Relaxed structures: Ir3In

In Ir3In, one In atom in 8 was replaced by Zn or Cd. All runs used one cell of 32 atoms, in which the atoms and the lattice relaxed.

Ir3In (Pm-3m), relaxed in PBEsol (VASP):
{"group": "Pm-3m", "cell": {"a": 3.939}, "sites": [["In", "1b", 0.5, 0.5, 0.5], ["Ir", "3d", 0, 0, 0.5]]}

Zn substituting for In in Ir3In (Pm-3m), 1 in 8, relaxed in r2SCAN (VASP):
{"group": "Pm-3m", "cell": {"a": 7.894}, "sites": [["In", "1b", 0.5, 0.5, 0.5], ["In", "3c", 0, 0.5, 0.5], ["In", "3d", 0, 0, 0.5], ["Ir", "12i", 0, 0.2452, 0.2452], ["Ir", "12j", 0.2503, 0.2503, 0.5], ["Zn", "1a", 0, 0, 0]]}

Zn substituting for In in Ir3In (Pm-3m), 1 in 8, relaxed in PBEsol (VASP):
{"group": "Pm-3m", "cell": {"a": 7.851}, "sites": [["In", "1b", 0.5, 0.5, 0.5], ["In", "3c", 0, 0.5, 0.5], ["In", "3d", 0, 0, 0.5], ["Ir", "12i", 0, 0.2454, 0.2454], ["Ir", "12j", 0.2501, 0.2501, 0.5], ["Zn", "1a", 0, 0, 0]]}

Cd substituting for In in Ir3In (Pm-3m), 1 in 8, relaxed in r2SCAN (VASP):
{"group": "Pm-3m", "cell": {"a": 7.919}, "sites": [["Cd", "1a", 0, 0, 0], ["In", "1b", 0.5, 0.5, 0.5], ["In", "3c", 0, 0.5, 0.5], ["In", "3d", 0, 0, 0.5], ["Ir", "12i", 0, 0.2502, 0.2502], ["Ir", "12j", 0.25, 0.25, 0.5]]}

Cd substituting for In in Ir3In (Pm-3m), 1 in 8, relaxed in PBEsol (VASP):
{"group": "Pm-3m", "cell": {"a": 7.875}, "sites": [["Cd", "1a", 0, 0, 0], ["In", "1b", 0.5, 0.5, 0.5], ["In", "3c", 0, 0.5, 0.5], ["In", "3d", 0, 0, 0.5], ["Ir", "12i", 0, 0.2501, 0.2501], ["Ir", "12j", 0.25, 0.25, 0.5]]}
